Monoclinic Au2Al2S3Te from first principles

Au2Al2S3Te was derived from Ag2Al2S3Te (C2) by replacing Ag by Au.

HSE06: hybrid DFT (VASP), gave the structure
r2SCAN: meta-GGA DFT (VASP), relaxed for itself
PET-OMat-S: machine-learned potential, relaxed for itself

Computing times, on virtual CPUs of a shared Intel Xeon server
Method | k-points | One run
HSE06 (VASP) | 3×3×3 | not given
r2SCAN (VASP) | 5×5×5 | not given
MGGAC (VASP) | 5×5×5 | not given
SCAN (GPAW) | 5×5×5 | 4.3 min on 4 CPUs
N12-SX (VASP) | 3×3×3 | not given
PET-OMat-S | n/a | under 1 s on 1 CPU
One run is the wall time to compute the 8-atom cell from scratch, at fixed geometry with those k-points, plus any analysis of its bands, orbitals and charges, which differs between methods. Semilocal runs correct the energies, forces and stresses of HSE06 (VASP) and N12-SX (VASP) for a coarse k-mesh, and a single run's time leaves them out.

A machine-learned potential finds that this structure, once disturbed, distorts and gains at least 49 meV per atom. Spin-orbit coupling is left out of the properties listed below, though the crystal holds Te. The formation energy's elemental references include the S8 molecule. The HSE06 k-mesh is coarse, which can put its gap about 0.05 eV off.

The crystal is monoclinic (C2). Its primitive cell in POSCAR format:
Au2Al2S3Te
1.0
-2.7706 -2.874 -5.3926
-2.7706 2.874 -5.3926
6.0363 0 -0.0465
Al S Au Te
2 3 2 1
Direct
0.6138 0.6594 0.3918
0.3406 0.3862 0.6082
0.291 0.709 0.5
0.9679 0.5545 0.7123
0.4455 0.0321 0.2877
0.0642 0.1553 0.7545
0.8447 0.9358 0.2455
0.7299 0.2701 0

Al has 3 S at 2.25 to 2.30 and 1 Te at 2.63 Å.

At 0 K, PBEsol in the program VASP finds a vibration that is very soft or unstable.

Property | HSE06 | r2SCAN | PET-OMat-S
Band gap (eV) | 2.34 | 1.78 | n/a
Formation energy (eV/atom) | −0.622 | −0.632 | −0.530
Volume per atom (Å³) | 23.48 | 23.31 | 23.89
Harmonic-mean electron mass (m_e) | 0.261 | 0.315 | n/a
Harmonic-mean hole mass (m_e) | 0.59 | 0.54 | n/a
Highest TO phonon at Γ (cm⁻¹) | n/a | n/a | 421

In HSE06 the gap is indirect. In GPAW, PBEsol gives a harmonic-mean electron mass of 0.392 m_e (while in VASP it gives 0.288 m_e).